Relaxed structures: Pt2SSe3

Sheets with different numbers of layers were taken from layered Pt2SSe3, stacked as in the bulk. Each sheet stands free in vacuum, and its atoms and in-plane lattice relaxed.

Pt2SSe3 (Pm), relaxed in HSE06+D3 (VASP):
{"group": "Pm", "cell": {"a": 8.211, "b": 3.667, "c": 8.233, "beta": 101.16}, "sites": [["Pt", "1a", 0.0085, 0, 0.0074], ["Pt", "1a", 0.4958, 0, 0.4966], ["Pt", "1b", 0.2569, 0.5, 0.7499], ["Pt", "1b", 0.7472, 0.5, 0.254], ["S", "1a", 0.7729, 0, 0.4469], ["S", "1b", 0.5311, 0.5, 0.6901], ["Se", "1a", 0.2063, 0, 0.5433], ["Se", "1a", 0.3012, 0, 0.959], ["Se", "1a", 0.7158, 0, 0.047], ["Se", "1b", 0.0424, 0.5, 0.2161], ["Se", "1b", 0.4533, 0.5, 0.2906], ["Se", "1b", 0.9684, 0.5, 0.7991]]}

Pt2SSe3 (Pm), relaxed in rVV10 (our DFT code):
{"group": "Pm", "cell": {"a": 8.312, "b": 3.773, "c": 8.331, "beta": 103.46}, "sites": [["Pt", "1a", 0.0024, 0, 0.0041], ["Pt", "1a", 0.5014, 0, 0.5001], ["Pt", "1b", 0.2552, 0.5, 0.7483], ["Pt", "1b", 0.7492, 0.5, 0.2561], ["S", "1a", 0.4544, 0, 0.7812], ["S", "1b", 0.7008, 0.5, 0.5376], ["Se", "1a", 0.0417, 0, 0.7081], ["Se", "1a", 0.537, 0, 0.2047], ["Se", "1a", 0.9635, 0, 0.3021], ["Se", "1b", 0.2169, 0.5, 0.0454], ["Se", "1b", 0.2898, 0.5, 0.4518], ["Se", "1b", 0.7879, 0.5, 0.9605]]}

Pt2SSe3 (Pm), relaxed in r2SCAN+D3(BJ) (our DFT code):
{"group": "Pm", "cell": {"a": 8.261, "b": 3.68, "c": 8.27, "beta": 100.83}, "sites": [["Pt", "1a", 0.0062, 0, 0.0073], ["Pt", "1a", 0.4977, 0, 0.4968], ["Pt", "1b", 0.2538, 0.5, 0.7472], ["Pt", "1b", 0.75, 0.5, 0.2568], ["S", "1a", 0.4483, 0, 0.7742], ["S", "1b", 0.6928, 0.5, 0.5323], ["Se", "1a", 0.0455, 0, 0.7147], ["Se", "1a", 0.5426, 0, 0.207], ["Se", "1a", 0.9598, 0, 0.3004], ["Se", "1b", 0.2157, 0.5, 0.0418], ["Se", "1b", 0.2909, 0.5, 0.454], ["Se", "1b", 0.7967, 0.5, 0.9674]]}

Pt2SSe3 (Pm), relaxed in r2SCAN+rVV10 (our DFT code):
{"group": "Pm", "cell": {"a": 8.286, "b": 3.681, "c": 8.29, "beta": 100.48}, "sites": [["Pt", "1a", 0.0068, 0, 0.0079], ["Pt", "1a", 0.4971, 0, 0.4962], ["Pt", "1b", 0.2536, 0.5, 0.7471], ["Pt", "1b", 0.7501, 0.5, 0.2569], ["S", "1a", 0.4476, 0, 0.7733], ["S", "1b", 0.6916, 0.5, 0.5316], ["Se", "1a", 0.046, 0, 0.7156], ["Se", "1a", 0.5433, 0, 0.2071], ["Se", "1a", 0.9593, 0, 0.3004], ["Se", "1b", 0.2157, 0.5, 0.0416], ["Se", "1b", 0.2908, 0.5, 0.4541], ["Se", "1b", 0.798, 0.5, 0.9682]]}

A sheet of Pt2SSe3 (Pm), 1 layer, relaxed in HSE06+D3 (VASP):
12
Lattice="12.5847 0 0 0 3.6328 0 0 0 15.7012" pbc="T T F"
Se 8.399 0 6.47
Se 5.241 1.816 6.461
Se 2.088 0 6.593
Se 11.537 1.816 6.603
Pt 6.292 0 7.777
Pt 9.393 1.816 7.844
Pt 0 0 7.934
Pt 3.191 1.816 7.864
S 4.254 0 9.017
S 7.297 1.816 8.982
Se 10.425 0 9.209
Se 1.099 1.816 9.245

A sheet of Pt2SSe3 (Pm), 1 layer, relaxed in rVV10 (our DFT code):
12
Lattice="12.8713 0 0 0 3.7155 0 0 0 15.7012" pbc="T T F"
Se 8.591 0 6.426
Se 5.361 1.858 6.415
Se 2.134 0 6.556
Se 11.799 1.858 6.569
Pt 6.435 0 7.773
Pt 9.605 1.858 7.845
Pt -0.001 0 7.94
Pt 3.266 1.858 7.864
S 4.354 0 9.05
S 7.463 1.858 9.014
Se 10.659 0 9.255
Se 1.125 1.858 9.292

A sheet of Pt2SSe3 (Pm), 1 layer, relaxed in r2SCAN+D3(BJ) (our DFT code):
12
Lattice="12.6245 0 0 0 3.6444 0 0 0 15.7012" pbc="T T F"
Se 5.258 1.822 6.445
Se 8.426 0 6.456
Se 2.094 0 6.578
Se 11.574 1.822 6.589
Pt 6.312 0 7.777
Pt 9.423 1.822 7.844
Pt 0 0 7.933
Pt 3.201 1.822 7.862
S 4.268 0 9.033
S 7.321 1.822 8.999
Se 10.458 0 9.224
Se 1.102 1.822 9.259

A sheet of Pt2SSe3 (Pm), 1 layer, relaxed in r2SCAN+rVV10 (our DFT code):
12
Lattice="12.6139 0 0 0 3.6416 0 0 0 15.7012" pbc="T T F"
Se 5.253 1.821 6.445
Se 8.419 0 6.455
Se 2.092 0 6.577
Se 11.564 1.821 6.587
Pt 6.307 0 7.778
Pt 9.416 1.821 7.843
Pt 0 0 7.932
Pt 3.198 1.821 7.863
S 4.263 0 9.035
S 7.315 1.821 9.001
Se 10.449 0 9.224
Se 1.1 1.821 9.259

A sheet of Pt2SSe3 (Pm), 2 layers, relaxed in HSE06+D3 (VASP):
24
Lattice="12.6314 0 0 0 3.6464 0 0 0 20.8565" pbc="T T F"
Se 8.414 0 6.365
Se 5.259 1.823 6.371
Se 2.097 0 6.502
Se 11.567 1.823 6.495
Pt 6.309 0 7.683
Pt 9.416 1.823 7.734
Pt 12.621 0 7.825
Pt 3.2 1.823 7.772
S 4.267 0 8.912
S 7.32 1.823 8.871
Se 10.452 0 9.075
Se 1.089 1.823 9.116
Se 11.582 1.823 11.73
Se 2.132 0 11.766
Se 8.391 0 11.85
Se 5.256 1.823 11.885
Pt 0.001 0 13.029
Pt 3.116 1.823 13.123
Pt 9.51 1.823 13.096
Pt 6.311 0 13.194
S 10.576 0 14.248
S 1 1.823 14.243
Se 4.153 0 14.485
Se 7.423 1.823 14.49

A sheet of Pt2SSe3 (Pm), 2 layers, relaxed in rVV10 (our DFT code):
24
Lattice="12.9492 0 0 0 3.7385 0 0 0 20.8565" pbc="T T F"
Se 8.614 0 6.363
Se 5.406 1.869 6.377
Se 2.163 0 6.484
Se 11.844 1.869 6.468
Pt 6.47 0 7.738
Pt 12.938 0 7.834
Pt 3.285 1.869 7.804
Pt 9.649 1.869 7.767
S 4.37 0 8.991
S 7.511 1.869 8.959
Se 10.721 0 9.134
Se 1.11 1.869 9.165
Se 2.181 0 11.707
Se 11.88 1.869 11.677
Se 8.606 0 11.773
Se 5.38 1.869 11.8
Pt 0.003 0 13.015
Pt 6.466 0 13.146
Pt 3.196 1.869 13.094
Pt 9.747 1.869 13.065
S 10.836 0 14.258
S 1.034 1.869 14.262
Se 4.264 0 14.492
Se 7.599 1.869 14.488

A sheet of Pt2SSe3 (Pm), 2 layers, relaxed in r2SCAN+D3(BJ) (our DFT code):
24
Lattice="12.6736 0 0 0 3.6588 0 0 0 20.8565" pbc="T T F"
Se 8.434 0 6.344
Se 5.276 1.829 6.353
Se 2.103 0 6.472
Se 11.597 1.829 6.462
Pt 6.326 0 7.684
Pt 9.443 1.829 7.726
Pt 12.659 0 7.807
Pt 3.207 1.829 7.762
S 4.275 0 8.925
S 7.344 1.829 8.888
Se 10.486 0 9.075
Se 1.086 1.829 9.112
Se 11.626 1.829 11.732
Se 2.142 0 11.765
Se 8.424 0 11.839
Se 5.276 1.829 11.87
Pt 0.006 0 13.044
Pt 3.133 1.829 13.132
Pt 9.544 1.829 13.104
Pt 6.335 0 13.194
S 10.613 0 14.277
S 1.012 1.829 14.275
Se 4.174 0 14.507
Se 7.447 1.829 14.509

A sheet of Pt2SSe3 (Pm), 2 layers, relaxed in r2SCAN+rVV10 (our DFT code):
24
Lattice="12.6692 0 0 0 3.6574 0 0 0 20.8565" pbc="T T F"
Se 8.433 0 6.329
Se 5.273 1.829 6.337
Se 2.101 0 6.461
Se 11.595 1.829 6.452
Pt 6.324 0 7.668
Pt 3.206 1.829 7.75
Pt 9.44 1.829 7.713
Pt 12.655 0 7.798
S 4.275 0 8.913
S 7.341 1.829 8.875
Se 10.481 0 9.067
Se 1.087 1.829 9.105
Se 11.622 1.829 11.739
Se 2.143 0 11.775
Se 8.419 0 11.85
Se 5.274 1.829 11.884
Pt 0.006 0 13.055
Pt 3.131 1.829 13.145
Pt 9.54 1.829 13.115
Pt 6.332 0 13.209
S 10.609 0 14.289
S 1.01 1.829 14.288
Se 4.172 0 14.522
Se 7.446 1.829 14.523
